Computed properties of Pb2CdSn3Se6 (C2/m)

This crystal was built from Pb2CdSn3S6 (C2/m; itself made from PbSnS2 by substitution) by replacing S by Se.

Method
Our DFT code relaxed the cell in PBEsol, with our DFT code's soft PAW datasets, plane waves to 420 eV, Gaussian smearing of 0.02 eV. A copy was also relaxed with the hybrid HSE06 (our DFT code) and the machine-learned potential PET-MAD-S 1.6.

Computing times, on virtual CPUs of a shared AMD EPYC server
Method | k-points | One run
PBEsol (our DFT code) | 6×3×6 | 74 s on 1 CPU
HSE06 (our DFT code) | 4×2×4 | 1.8 min on 2 CPUs
PET-MAD-S 1.6 | n/a | under 1 s on 1 CPU
One run is the wall time to compute the 12-atom cell from scratch, at fixed geometry with those k-points, plus any analysis of its bands, orbitals and charges, which differs between methods. Semilocal runs correct the energies, forces and stresses of HSE06 (our DFT code) for a coarse k-mesh, and a single run's time leaves them out.

Spin-orbit coupling is left out of the properties listed below, though the crystal holds Pb. The HSE06 k-mesh is coarse, which can put its gap about 0.1 eV off.

Structure
Monoclinic, C2/m (No. 12), with a = 18.308 Å, b = 4.227 Å, c = 8.444 Å, β = 103.4°
Se 4i (0.5042, 0, 0.261), 4i (0.1647, 0, 0.088), 4i (0.1566, 0, 0.573)
Cd 2c (0, 0, 1/2)
Sn 4i (0.6647, 0, 0.335), 2a (0, 0, 0)
Pb 4i (0.3352, 0, 0.169)

Properties
Band gap (eV): PBEsol gives 0.16, HSE06 gives 0.73
Formation energy (eV/atom): PBEsol gives −0.469, HSE06 gives −0.492, PET-MAD-S 1.6 gives −0.537
Volume per atom (Å³): PBEsol gives 26.49, HSE06 gives 27.65, PET-MAD-S 1.6 gives 27.71
Bulk modulus (GPa): PBEsol gives 53, PET-MAD-S 1.6 gives 39
Shear modulus (GPa): PBEsol gives 26, PET-MAD-S 1.6 gives 20
Debye temperature from elasticity (K): PBEsol gives 215, PET-MAD-S 1.6 gives 188

r2SCAN in our DFT code has no result, as its relaxation didn't settle in 14 steps. r2SCAN in the program VASP has no result, as its relaxation didn't settle in 14 steps.

Stability
At 0 K, PBEsol finds no imaginary vibration at the zone centre, though PET-MAD-S 1.6 finds it unstable, with imaginary vibration at the zone centre (down to 28i cm⁻¹).